Relaxed structures: HfSi2C3

Films of HfSi2C3 with (110) faces were cut to different thicknesses. Each has the bulk's composition, and bare surfaces. Indices refer to the conventional cell of the ordered crystal (Cmc21). The in-plane lattice was held at the bulk's, and all atoms relaxed.

HfSi2C3 (Cmc21), relaxed in r2SCAN (VASP):
{"group": "Cmc2_1", "cell": {"a": 9.91, "b": 5.706, "c": 5.004}, "sites": [["C", "4a", 0, 0.2997, 0.9224], ["C", "8b", 0.1891, 0.1425, 0.37], ["Hf", "4a", 0, 0.3173, 0.4654], ["Si", "8b", 0.1736, 0.1634, 0.9986]]}

The (110) surface of HfSi2C3 (Cmc21), 5.0 Å film, relaxed in r2SCAN (VASP):
12
Lattice="5.0044 0 0 0 5.7172 0 0 0 16.3454" pbc="T T F"
Hf 2.3 4.695 6.291
C 4.562 4.699 6.313
C 1.901 0.687 7.273
Si 0.017 0.464 7.374
Si 4.995 3.709 7.9
C 4.365 2.014 8.145
C 1.863 3.691 8.2
Si 2.493 1.997 8.446
Si 2.52 5.242 8.971
C 4.403 5.018 9.072
C 2.06 1.007 10.033
Hf 4.803 1.011 10.055

The (110) surface of HfSi2C3 (Cmc21), 5.0 Å film, relaxed in PBEsol (VASP):
12
Lattice="4.9585 0 0 0 5.7277 0 0 0 16.3454" pbc="T T F"
Hf 2.267 4.704 6.292
C 4.524 4.699 6.291
C 1.9 0.685 7.285
Si 0.008 0.45 7.383
Si 4.94 3.71 7.881
C 4.334 2.011 8.149
C 1.855 3.705 8.196
Si 2.461 2.006 8.465
Si 2.487 5.266 8.963
C 4.38 5.032 9.06
C 2.045 1.017 10.054
Hf 4.746 1.012 10.054

The (110) surface of HfSi2C3 (Cmc21), 9.9 Å film, relaxed in r2SCAN (VASP):
24
Lattice="5.0044 0 0 0 5.7172 0 0 0 21.3027" pbc="T T F"
Hf 2.342 4.719 6.445
C 1.858 1.02 6.629
C 4.454 4.865 6.721
Si 0.109 0.822 6.854
C 4.352 2.052 7.932
Si 2.497 1.942 8.099
Si 4.989 3.791 8.181
C 1.866 3.735 8.316
C 2.148 0.889 9.682
Hf 4.803 0.886 9.759
C 4.364 4.477 9.835
Si 2.5 4.709 9.812
Hf 2.301 1.957 11.544
Si 5.002 3.851 11.491
C 1.862 4.083 11.467
C 4.65 1.954 11.621
C 4.368 4.825 12.986
Si 2.487 4.769 13.122
Si 4.999 0.901 13.204
C 1.85 0.79 13.371
Si 2.611 2.02 14.449
C 1.952 3.695 14.582
C 4.361 1.823 14.673
Hf 4.844 3.841 14.858

The (110) surface of HfSi2C3 (Cmc21), 9.9 Å film, relaxed in PBEsol (VASP):
24
Lattice="4.9585 0 0 0 5.7277 0 0 0 21.3027" pbc="T T F"
Hf 2.299 4.709 6.433
C 1.862 1.003 6.622
C 4.421 4.839 6.683
Si 0.103 0.797 6.848
C 4.324 2.04 7.933
Si 2.467 1.938 8.101
Si 4.937 3.792 8.17
C 1.861 3.74 8.312
C 2.125 0.891 9.686
Hf 4.746 0.884 9.757
C 4.335 4.485 9.827
Si 2.468 4.722 9.811
Hf 2.267 1.964 11.545
Si 4.947 3.854 11.492
C 1.856 4.091 11.476
C 4.605 1.957 11.617
C 4.341 4.835 12.991
Si 2.458 4.784 13.133
Si 4.946 0.91 13.202
C 1.845 0.808 13.37
Si 2.583 2.051 14.455
C 1.942 3.737 14.62
C 4.341 1.845 14.681
Hf 4.778 3.867 14.869

The (110) surface of HfSi2C3 (Cmc21), 14.9 Å film, relaxed in r2SCAN (VASP):
36
Lattice="5.0044 0 0 0 5.7172 0 0 0 26.26" pbc="T T F"
Hf 2.333 4.734 6.433
C 1.861 1.014 6.715
C 4.473 4.836 6.656
Si 0.108 0.793 6.905
C 4.364 2.033 7.998
Si 2.5 1.966 8.162
Si 4.992 3.8 8.151
C 1.874 3.764 8.306
C 2.155 0.943 9.775
C 4.369 4.523 9.779
Si 2.498 4.746 9.798
Hf 4.792 0.942 9.865
Si 5 3.915 11.433
C 1.847 4.099 11.423
Hf 2.318 1.992 11.665
C 4.615 2.063 11.75
C 4.335 4.928 12.841
Si 2.49 4.8 13.024
Si 4.992 0.897 13.236
C 1.833 0.769 13.419
C 2.113 3.634 14.51
Hf 4.82 3.705 14.595
C 4.349 1.598 14.837
Si 2.498 1.782 14.827
Hf 2.29 4.755 16.395
Si 5.001 0.951 16.462
C 1.867 1.174 16.481
C 4.657 4.754 16.485
C 4.376 1.933 17.954
Si 2.49 1.897 18.109
Si 5.002 3.731 18.098
C 1.862 3.664 18.262
Si 2.61 4.904 19.355
C 4.363 4.683 19.545
C 1.971 0.861 19.604
Hf 4.835 0.963 19.827

The (110) surface of HfSi2C3 (Cmc21), 14.9 Å film, relaxed in PBEsol (VASP):
36
Lattice="4.9585 0 0 0 5.7277 0 0 0 26.26" pbc="T T F"
Hf 2.293 4.73 6.418
C 4.45 4.804 6.607
C 1.868 0.994 6.74
Si 0.105 0.756 6.925
C 4.343 2.015 8.024
Si 4.945 3.799 8.133
Si 2.474 1.971 8.188
C 1.875 3.777 8.295
C 2.143 0.961 9.811
C 4.344 4.542 9.755
Si 2.468 4.77 9.787
Hf 4.715 0.951 9.902
Si 4.948 3.93 11.418
C 1.839 4.108 11.405
Hf 2.267 2.008 11.707
C 4.573 2.093 11.786
C 4.296 4.957 12.814
Si 2.456 4.802 13.01
Si 4.936 0.905 13.25
C 1.817 0.75 13.446
C 2.094 3.615 14.474
Hf 4.747 3.699 14.553
Si 2.469 1.777 14.842
C 4.318 1.599 14.855
C 4.622 4.747 16.449
Hf 2.235 4.757 16.358
Si 4.947 0.938 16.473
C 1.865 1.166 16.505
C 4.354 1.93 17.965
Si 2.466 1.908 18.127
Si 4.953 3.737 18.072
C 1.864 3.692 18.236
Si 2.585 4.951 19.335
C 4.347 4.713 19.52
C 1.97 0.904 19.653
Hf 4.772 0.978 19.842
